Relaxed structures: MgSiSb2

In MgSiSb2, every Sb atom was replaced by P or As. Each began in the structure of MgSiSb2, and the atoms and the lattice relaxed within its symmetry.

MgSiSb2 (Pna21), relaxed in LDA (CP2K):
{"group": "Pna2_1", "cell": {"a": 7.412, "b": 8.855, "c": 7.153}, "sites": [["Mg", "4a", 0.0889, 0.6207, 0.9999], ["Sb", "4a", 0.0622, 0.1137, 0.3589], ["Sb", "4a", 0.1017, 0.638, 0.3886], ["Si", "4a", 0.0693, 0.1268, 0.9986]]}

MgSiP2 (Pna21), relaxed in LDA (CP2K):
{"group": "Pna2_1", "cell": {"a": 6.519, "b": 7.985, "c": 6.301}, "sites": [["Mg", "4a", 0.0884, 0.6202, 0.995], ["P", "4a", 0.0513, 0.1073, 0.3553], ["P", "4a", 0.1031, 0.646, 0.3957], ["Si", "4a", 0.0694, 0.1263, 0.0001]]}
